Computed properties of NaBaTeF (P4/nmm)

The starting structure is a calculated one, made by putting other elements into a structure from the Materials Project or the Crystallography Open Database and relaxing it with the learned potential PET-OMat.

Method
Structure relaxed by HSE06 in the program VASP. Also run on that structure: rSCAN (GPAW) and LMBJ (VASP). Relaxed separately: the machine-learned potential PET-MAD-S 1.6+D3(BJ).

Computing times, on virtual CPUs of a shared Intel Xeon server
Method | k-points | One run
HSE06 (VASP) | 4×4×2 | not given
r2SCAN (VASP) | 6×6×3 | not given
rSCAN (GPAW) | 6×6×3 | 4.5 min on 2 CPUs
LMBJ (VASP) | 6×6×3 | not given
RS-DDH (VASP) | 3×3×2 | not given
PET-MAD-S 1.6+D3(BJ) | n/a | under 1 s on 1 CPU
One run is the wall time to compute the 8-atom cell from scratch, at fixed geometry with those k-points, plus any analysis of its bands, orbitals and charges, which differs between methods. One run of RS-DDH (VASP) leaves out the run for its permittivity. Semilocal runs correct the energies, forces and stresses of HSE06 (VASP) for a coarse k-mesh, and a single run's time leaves them out.

Spin-orbit coupling is left out of the properties listed below, though the crystal holds Te. LMBJ is a local form of the modified Becke-Johnson model potential for band gaps. The HSE06 k-mesh is coarse, which can put its gap about 0.05 eV off.

Structure
The crystal is tetragonal (P4/nmm). Its primitive cell in JSON:
{"lattice_angstrom": [[4.6372, 0.0, 0.0], [0.0, 4.6372, 0.0], [0.0, 0.0, 10.2864]], "species": ["F", "F", "Na", "Na", "Te", "Te", "Ba", "Ba"], "fractional": [[0.0, 0.0, 0.5], [0.5, 0.5, 0.5], [0.0, 0.0, 0.0], [0.5, 0.5, 0.0], [0.5, 0.0, 0.8031], [0.0, 0.5, 0.1969], [0.5, 0.0, 0.3679], [0.0, 0.5, 0.6321]]}

Ba has 4 F at 2.69 Å.

Stability
At 0 K, PET-MAD-S 1.6+D3(BJ) finds no imaginary vibration in a supercell of 32 atoms.

Properties
Property | Method and value
Band gap (eV) | HSE06 gives 3.46, rSCAN gives 3.14, LMBJ gives 3.94
Formation energy (eV/atom) | HSE06 gives −2.414, PET-MAD-S 1.6+D3(BJ) gives −2.586
Volume per atom (Å³) | HSE06 gives 27.65, PET-MAD-S 1.6+D3(BJ) gives 26.93
Bulk modulus (GPa) | PET-MAD-S 1.6+D3(BJ) gives 33

In HSE06 the gap is direct; the valence edge is mainly Te p.